Relaxed structures: Mo4S5Te3

In Mo4S5Te3, one S atom in 20 (site 1 of 5) was replaced by P or Se. All runs used one cell of 48 atoms, in which the atoms and the lattice relaxed.

P substituting for S (site 1 of 5) in Mo4S5Te3 (P3m1), 1 in 20, relaxed in r2SCAN+D3(BJ):
{"group": "P3m1", "cell": {"a": 6.605, "c": 25.903}, "sites": [["Mo", "1a", 0, 0, 0.1496], ["Mo", "1a", 0, 0, 0.6104], ["Mo", "1c", "2/3", "1/3", 0.3775], ["Mo", "1c", "2/3", "1/3", 0.8672], ["Mo", "3d", 0.0003, 0.5002, 0.1501], ["Mo", "3d", 0.1667, 0.3333, 0.8673], ["Mo", "3d", 0.1667, 0.3334, 0.3782], ["Mo", "3d", 0.5, 0, 0.6105], ["P", "1a", 0, 0, 0.3199], ["S", "1a", 0, 0, 0.4363], ["S", "1c", "2/3", "1/3", 0.2068], ["S", "1c", "2/3", "1/3", 0.552], ["S", "1c", "2/3", "1/3", 0.6689], ["S", "3d", 0.001, 0.5005, 0.32], ["S", "3d", 0.1657, 0.3315, 0.2068], ["S", "3d", 0.1666, 0.3333, 0.6688], ["S", "3d", 0.1667, 0.3334, 0.552], ["S", "3d", 0.5018, 0.0036, 0.4362], ["Te", "1a", 0, 0, 0.7943], ["Te", "1a", 0, 0, 0.94], ["Te", "1c", "2/3", "1/3", 0.0763], ["Te", "3d", 0, 0.5, 0.7943], ["Te", "3d", 0.1669, 0.3338, 0.076], ["Te", "3d", 0.5, 0, 0.94]]}

P substituting for S (site 1 of 5) in Mo4S5Te3 (P3m1), 1 in 20, relaxed in PBE+D3(BJ):
{"group": "P3m1", "cell": {"a": 6.555, "c": 25.272}, "sites": [["Mo", "1a", 0, 0, 0.1481], ["Mo", "1a", 0, 0, 0.6117], ["Mo", "1c", "2/3", "1/3", 0.3773], ["Mo", "1c", "2/3", "1/3", 0.8678], ["Mo", "3d", 0.0005, 0.5002, 0.1488], ["Mo", "3d", 0.1667, 0.3333, 0.8679], ["Mo", "3d", 0.1669, 0.3337, 0.378], ["Mo", "3d", 0.5, 0, 0.6118], ["P", "1a", 0, 0, 0.3173], ["S", "1a", 0, 0, 0.4378], ["S", "1c", "2/3", "1/3", 0.2072], ["S", "1c", "2/3", "1/3", 0.5514], ["S", "1c", "2/3", "1/3", 0.6721], ["S", "3d", 0.0009, 0.5005, 0.318], ["S", "3d", 0.1654, 0.3307, 0.2074], ["S", "3d", 0.1666, 0.3333, 0.672], ["S", "3d", 0.1667, 0.3333, 0.5513], ["S", "3d", 0.5017, 0.0033, 0.4379], ["Te", "1a", 0, 0, 0.7923], ["Te", "1a", 0, 0, 0.9433], ["Te", "1c", "2/3", "1/3", 0.0723], ["Te", "3d", 0, 0.5, 0.7922], ["Te", "3d", 0.1669, 0.3339, 0.0719], ["Te", "3d", 0.5, 0, 0.9432]]}

Se substituting for S (site 1 of 5) in Mo4S5Te3 (P3m1), 1 in 20, relaxed in r2SCAN+D3(BJ):
{"group": "P3m1", "cell": {"a": 6.6, "c": 26.147}, "sites": [["Mo", "1a", 0, 0, 0.147], ["Mo", "1a", 0, 0, 0.6122], ["Mo", "1c", "2/3", "1/3", 0.3802], ["Mo", "1c", "2/3", "1/3", 0.8668], ["Mo", "3d", 0, 0.5, 0.6122], ["Mo", "3d", 0.1667, 0.3333, 0.8668], ["Mo", "3d", 0.1684, 0.3368, 0.3802], ["Mo", "3d", 0.5001, 0.0002, 0.1469], ["S", "1a", 0, 0, 0.4369], ["S", "1c", "2/3", "1/3", 0.2037], ["S", "1c", "2/3", "1/3", 0.5542], ["S", "1c", "2/3", "1/3", 0.6701], ["S", "3d", 0.0002, 0.5001, 0.3222], ["S", "3d", 0.1666, 0.3333, 0.5542], ["S", "3d", 0.1667, 0.3333, 0.6701], ["S", "3d", 0.1669, 0.3338, 0.2036], ["S", "3d", 0.5003, 0.0006, 0.4382], ["Se", "1a", 0, 0, 0.3164], ["Te", "1a", 0, 0, 0.7945], ["Te", "1a", 0, 0, 0.9389], ["Te", "1c", "2/3", "1/3", 0.0738], ["Te", "3d", 0, 0.5, 0.9389], ["Te", "3d", 0.1666, 0.3333, 0.0739], ["Te", "3d", 0.5, 0, 0.7945]]}

Se substituting for S (site 1 of 5) in Mo4S5Te3 (P3m1), 1 in 20, relaxed in PBE+D3(BJ):
{"group": "P3m1", "cell": {"a": 6.553, "c": 25.5}, "sites": [["Mo", "1a", 0, 0, 0.1456], ["Mo", "1a", 0, 0, 0.6135], ["Mo", "1c", "2/3", "1/3", 0.38], ["Mo", "1c", "2/3", "1/3", 0.8674], ["Mo", "3d", 0, 0.5, 0.6135], ["Mo", "3d", 0.1667, 0.3333, 0.8674], ["Mo", "3d", 0.1683, 0.3367, 0.3801], ["Mo", "3d", 0.5002, 0.0003, 0.1455], ["S", "1a", 0, 0, 0.4387], ["S", "1c", "2/3", "1/3", 0.2042], ["S", "1c", "2/3", "1/3", 0.5536], ["S", "1c", "2/3", "1/3", 0.6733], ["S", "3d", 0.0002, 0.5001, 0.3202], ["S", "3d", 0.1666, 0.3333, 0.5536], ["S", "3d", 0.1667, 0.3333, 0.6733], ["S", "3d", 0.1669, 0.3339, 0.204], ["S", "3d", 0.5003, 0.0007, 0.44], ["Se", "1a", 0, 0, 0.314], ["Te", "1a", 0, 0, 0.7925], ["Te", "1a", 0, 0, 0.9421], ["Te", "1c", "2/3", "1/3", 0.0697], ["Te", "3d", 0, 0.5, 0.9421], ["Te", "3d", 0.1666, 0.3333, 0.0698], ["Te", "3d", 0.5, 0, 0.7925]]}
